Relaxed structures: PdCoO2

Films of PdCoO2 with (11-20) faces were cut to different thicknesses. Each has the bulk's composition, and bare surfaces. Indices refer to the conventional cell of the ordered crystal (R-3m). The in-plane lattice was held at the bulk's, and all atoms relaxed.

PdCoO2 (R-3m), relaxed in LDA (Quantum ESPRESSO):
{"group": "R-3m", "cell": {"a": 2.785, "c": 17.533}, "sites": [["Co", "3b", 0, 0, 0.5], ["O", "6c", 0, 0, 0.1127], ["Pd", "3a", 0, 0, 0]]}

The (11-20) surface of PdCoO2 (R-3m), 4.2 Å film, relaxed in LDA (Quantum ESPRESSO):
12
Lattice="6.0618 0.0047 0 -1.2831 4.6499 0 0 0 15.7869" pbc="T T F"
O 3.57 1.714 6.537
O 1.208 2.941 6.537
Co 3.031 0.002 6.614
Pd -0.642 2.325 6.623
Pd 0 0 7.893
O 1.846 0.586 7.893
Co 2.389 2.327 7.893
O 2.932 4.068 7.893
Co 3.031 0.002 9.173
O 3.57 1.714 9.25
Pd -0.642 2.325 9.164
O 1.208 2.941 9.25

The (11-20) surface of PdCoO2 (R-3m), 5.6 Å film, relaxed in LDA (Quantum ESPRESSO):
16
Lattice="6.0618 0.0047 0 -1.2831 4.6499 0 0 0 17.1803" pbc="T T F"
O 3.567 1.725 6.529
O 1.212 2.93 6.529
Co 3.031 0.002 6.592
Pd -0.642 2.325 6.667
Pd 0 0 7.844
Co 2.389 2.327 7.831
O 1.885 0.553 7.895
O 2.893 4.101 7.895
Co 3.031 0.002 9.349
O 3.535 1.777 9.285
Pd -0.642 2.325 9.336
O 1.244 2.878 9.285
Pd 0 0 10.514
Co 2.389 2.327 10.589
O 1.853 0.605 10.652
O 2.925 4.049 10.652

The (11-20) surface of PdCoO2 (R-3m), 7.0 Å film, relaxed in LDA (Quantum ESPRESSO):
20
Lattice="6.0618 0.0047 0 -1.2831 4.6499 0 0 0 18.5737" pbc="T T F"
O 3.567 1.728 6.527
O 1.211 2.927 6.527
Co 3.031 0.002 6.582
Pd -0.642 2.325 6.676
Co 2.389 2.327 7.837
Pd 0 0 7.889
O 1.888 0.549 7.897
O 2.89 4.105 7.897
Co 3.031 0.002 9.287
O 3.512 1.801 9.287
Pd -0.642 2.325 9.287
O 1.267 2.854 9.287
Pd 0 0 10.685
O 1.888 0.549 10.677
Co 2.389 2.327 10.737
O 2.89 4.105 10.677
Pd -0.642 2.325 11.898
Co 3.031 0.002 11.992
O 3.567 1.728 12.047
O 1.211 2.927 12.047

The (11-20) surface of PdCoO2 (R-3m), 8.4 Å film, relaxed in LDA (Quantum ESPRESSO):
24
Lattice="6.0618 0.0047 0 -1.2831 4.6499 0 0 0 19.9671" pbc="T T F"
O 3.566 1.727 6.523
O 1.213 2.928 6.523
Co 3.031 0.002 6.581
Pd -0.642 2.325 6.69
Co 2.389 2.327 7.828
Pd 0 0 7.897
O 1.887 0.55 7.897
O 2.891 4.105 7.897
Co 3.031 0.002 9.292
O 3.513 1.802 9.286
Pd -0.642 2.325 9.327
O 1.266 2.852 9.286
Pd 0 0 10.64
O 1.908 0.528 10.681
Co 2.389 2.327 10.675
O 2.871 4.127 10.681
Co 3.031 0.002 12.139
O 3.533 1.78 12.07
Pd -0.642 2.325 12.071
O 1.246 2.875 12.07
Pd 0 0 13.277
O 1.854 0.603 13.444
Co 2.389 2.327 13.386
O 2.924 4.052 13.444
